Crystal record: La2AgGe3Si3 (Amm2)

The starting structure is that of Tb2CuGe6 (Amm2), with Cu replaced by Ag and Tb replaced by La and half of the Ge replaced by Si in one ordered arrangement.

Structure relaxed by PBEsol in the program VASP. Relaxed separately: the machine-learned potential SevenNet-0.

Computing times, on virtual CPUs of a shared server
Method | k-points | One run
PBEsol (VASP) | 8×8×8 | 3.1 min on 6 CPUs
SevenNet-0 | n/a | under 1 s on 1 CPU
One run is the wall time to compute the 9-atom cell from scratch, at fixed geometry with those k-points, plus any analysis of its bands, orbitals and charges, which differs between methods.

A machine-learned potential finds that this structure, once disturbed, distorts and gains at least 40 meV per atom. The density of states is a broadened average over interpolated bands, and can be 20% or more from the value at the Fermi level itself.

The crystal is orthorhombic (Amm2). Its primitive cell in POSCAR format:
La2AgGe3Si3
1.0
0 -4.0348 0
4.1685 0 0
0 2.0174 11.2202
Si Ge Ag La
3 3 1 2
Direct
0.6019 0 0.2038
0.4463 0.5 0.8926
0.8889 0.5 0.7777
0.7097 0 0.4193
0.0999 0.5 0.1998
0.2093 0.5 0.4186
0.7792 0.5 0.5585
0.9975 0 0.995
0.3364 0 0.6727

At 0 K, SevenNet-0 finds it unstable, with imaginary vibration at the zone centre (down to 122i cm⁻¹).

Method | Formation energy (eV/atom) | Volume per atom (Å³) | Density of states at E_F (states/eV per atom)
PBEsol | −0.381 | 20.97 | 0.27
SevenNet-0 | −0.341 | 21.95 | n/a

It has no band gap in PBEsol.